Relaxed structures: MgZn5O6

In MgZn5O6, every O atom was replaced by S, Se or Te. Each began in the structure of MgZn5O6, and the atoms and the lattice relaxed within its symmetry.

MgZn5S6 (Cm), relaxed in PBE (VASP):
{"group": "Cm", "cell": {"a": 14.367, "b": 3.878, "c": 9.248, "beta": 105.47}, "sites": [["Mg", "2a", 0.2778, 0.5, 0.5554], ["S", "2a", 0.0159, 0.5, 0.1509], ["S", "2a", 0.0706, 0.5, 0.7636], ["S", "2a", 0.1754, 0, 0.4808], ["S", "2a", 0.2371, 0, 0.0971], ["S", "2a", 0.3505, 0.5, 0.8268], ["S", "2a", 0.4058, 0.5, 0.4252], ["Zn", "2a", 0.055, 0, 0.6102], ["Zn", "2a", 0.1111, 0, 0.219], ["Zn", "2a", 0.2233, 0.5, 0.9457], ["Zn", "2a", 0.3912, 0, 0.2742], ["Zn", "2a", 0.447, 0, 0.8905]]}
